Monoclinic Gd2Ta2O7Cl2 from first principles

The starting structure is that of Nd2Ta2O7Cl2 (C2/m), with Nd replaced by Gd.

VASP relaxed the atoms and the lattice in PBE+U, with PBE PAW potentials (O, Cl, Gd, Ta_pv), a 520 eV cutoff, Gaussian smearing of 0.05 eV, U = 6 eV on Gd f and 6×4×6 k-points along the computed cell's own vectors. The spins are collinear and spin–orbit coupling is left out, so no moment has an orbital part. An atom's moment is the part within a sphere round it, so the atoms' moments needn't add up to the cell's. In a test, a search of spin orders like the one below ended with antiparallel spins for three in four known antiferromagnets, and with parallel ones for seven in eight ferromagnets.

Computing times, on virtual CPUs of a shared server
Method | k-points | Work | Runs | Total CPU time
PBE+U (VASP) | 6×4×6 | 1 cell of 13 atoms, relaxed | 5 | 6.6 h
A total includes any relaxation, mostly from another method's geometry, and further runs for band edges, spin states, other properties or references, whose cells and meshes can differ.

The PBE+U formation energy is against the pure elements, each relaxed by the same method. It includes the fitted corrections of Wang et al. (2021) that the Materials Project uses: −0.687 eV for each O and −0.614 eV for each Cl. In a test on known compounds, such values lay typically 0.05 eV per atom from measured enthalpies, and over 0.18 in one case of ten. It doesn't show whether the crystal is stable against other compounds.

Net spin moment of the 13-atom cell: PBE+U gives 14.00 μB
Formation energy: PBE+U gives −3.439 eV/atom
Volume: PBE+U gives 14.72 Å³ per atom

In PBE+U the state given has parallel spins, and a gap at the computed k-points. Its spins started with sizes of 7 μB on Gd. The crystal was first relaxed from a start with parallel spins, and two other patterns of signs were then tried at that geometry. The first state is the one given. The nearest other had antiparallel spins that cancel, and lay within 1 meV per atom of Gd of it, above or below. So small a difference leaves the true order open. The relaxation kept the symmetry of the atoms and their starting spins. Any distortions of under 0.02 Å were then averaged out.

The crystal is monoclinic, C2/m (No. 12), with a = 15.501 Å, b = 3.926 Å, c = 6.876 Å, β = 113.9°. These and the sites are of the conventional cell, and the computed one has 13 atoms.

Element | Site | Position | Spin moment in PBE+U (μB)
O | 4i | 0.4507, 0, 0.1574 | −0.01
O | 4i | 0.0815, 0, 0.1562 | −0.01
O | 2c | 0, 0, 1/2 | 0.00
O | 4i | 0.8226, 0, 0.0633 | −0.02
Cl | 4i | 0.3186, 0, 0.4336 | −0.02
Gd | 4i | 0.6948, 0, 0.1624 | 6.84
Ta | 4i | 0.0356, 0, 0.8021 | 0.00